Relaxed structures: LaLuAl2O6

A uniaxial stress strained LaLuAl2O6 along [0001]. Positive strain is tensile. The atoms and the rest of the lattice relaxed, so that the only stress is the imposed one.

LaLuAl2O6 (R32), -1% uniaxial strain along [0001], relaxed in PBEsol (VASP):
{"group": "R32", "cell": {"a": 5.307, "c": 12.695}, "sites": [["Al", "6c", 0, 0, 0.2498], ["La", "3b", 0, 0, 0.5], ["Lu", "3a", 0, 0, 0], ["O", "9d", 0, 0.4201, 0], ["O", "9e", 0, 0.5524, 0.5]]}

LaLuAl2O6 (R32), +1% uniaxial strain along [0001], relaxed in PBEsol (VASP):
{"group": "R32", "cell": {"a": 5.287, "c": 12.951}, "sites": [["Al", "6c", 0, 0, 0.2498], ["La", "3b", 0, 0, 0.5], ["Lu", "3a", 0, 0, 0], ["O", "9d", 0, 0.4203, 0], ["O", "9e", 0, 0.5508, 0.5]]}

LaLuAl2O6 (R32), +2% uniaxial strain along [0001], relaxed in PBEsol (VASP):
{"group": "R32", "cell": {"a": 5.278, "c": 13.079}, "sites": [["Al", "6c", 0, 0, 0.2498], ["La", "3b", 0, 0, 0.5], ["Lu", "3a", 0, 0, 0], ["O", "9d", 0, 0.4204, 0], ["O", "9e", 0, 0.5501, 0.5]]}

LaLuAl2O6 (R32), +2% uniaxial strain along [0001], other dimensions held, relaxed in PBEsol (VASP):
{"group": "R32", "cell": {"a": 5.297, "c": 13.079}, "sites": [["Al", "6c", 0, 0, 0.2498], ["La", "3b", 0, 0, 0.5], ["Lu", "3a", 0, 0, 0], ["O", "9d", 0, 0.4197, 0], ["O", "9e", 0, 0.5511, 0.5]]}
